Magnetic moments of CaCo10Ga3C (Fmm2)

The starting structure is that of LaFe10Ga3C (Fmm2), with Fe replaced by Co, and La replaced by Ca.

Method
VASP relaxed the atoms and the lattice in PBE, with PBE PAW potentials (C, Ca_pv, Co, Ga_d), a 520 eV cutoff, Gaussian smearing of 0.1 eV and 4×4×4 k-points along the computed cell's own vectors. The spins are collinear and spin–orbit coupling is left out, so no moment has an orbital part. An atom's moment is the part within a sphere round it, so the atoms' moments needn't add up to the cell's. In a test, such moments on V to Ni lay typically 0.2 to 0.4 μB from measured ordered moments.

Computing times, on virtual CPUs of a shared server
Method | k-points | Work | Runs | Total CPU time
PBE (VASP) | 4×4×4 | 1 cell of 30 atoms, relaxed | 2 | 4.3 h
A total includes any relaxation, mostly from another method's geometry, and further runs for band edges, spin states, other properties or references, whose cells and meshes can differ.

The PBE formation energy is against the pure elements, each relaxed by the same method, and has no fitted corrections. In a test on known compounds, such values lay typically 0.05 eV per atom from measured enthalpies, and over 0.18 in one case of ten. It doesn't show whether the crystal is stable against other compounds.

Structure
The crystal is orthorhombic (Fmm2). Its 30-atom cell in POSCAR format:
CaCo10Ga3C
1.0
0 5.7795 5.685
5.7881 0 5.685
5.7881 5.7795 0
C Ca Co Ga
2 2 20 6
Direct
0.9994 0.9994 0.5006
0.4994 0.4994 0.0006
0.2522 0.2522 0.2478
0.7522 0.7522 0.7478
0.7101 0.286 0.9363
0.286 0.7101 0.0676
0.2111 0.7886 0.5679
0.7886 0.2111 0.4323
0.4321 0.5677 0.7889
0.5677 0.4321 0.2114
0.0637 0.9324 0.2898
0.9324 0.0637 0.714
0.9988 0.9988 0.0012
0.4992 0.4992 0.5008
0.7939 0.5649 0.2061
0.5649 0.7939 0.4351
0.2856 0.0686 0.9314
0.0686 0.2856 0.7144
0.2069 0.4428 0.7931
0.4428 0.2069 0.5572
0.7165 0.9324 0.0676
0.9324 0.7165 0.2835
0.0551 0.7026 0.9449
0.7026 0.0551 0.2974
0.5574 0.1957 0.8043
0.1957 0.5574 0.4426
0.9385 0.3 0.0615
0.3 0.9385 0.7
0.4416 0.8046 0.1954
0.8046 0.4416 0.5584

Spin moments in μB, in the same order of atoms:
PBE: −0.05 −0.05 −0.08 −0.08 0.62 0.62 0.55 0.55 0.55 0.55 0.62 0.62 1.00 0.76 1.40 1.40 1.15 1.15 1.32 1.32 1.29 1.29 1.75 1.75 −0.06 −0.06 −0.06 −0.06 −0.06 −0.06

Results
Property | Method and value
Net spin moment of the 30-atom cell | PBE gives 19.13 μB
Formation energy | PBE gives −0.119 eV/atom
Volume | PBE gives 12.68 Å³ per atom

In PBE the state given has parallel spins, and no gap or one of under 0.1 eV. Its spins started with sizes of 2.5 μB on Co. The crystal was relaxed from a start with parallel spins. No other order was tried, so the true one is left open. The relaxation kept the symmetry of the atoms and their starting spins. Any distortions of under 0.02 Å were then averaged out.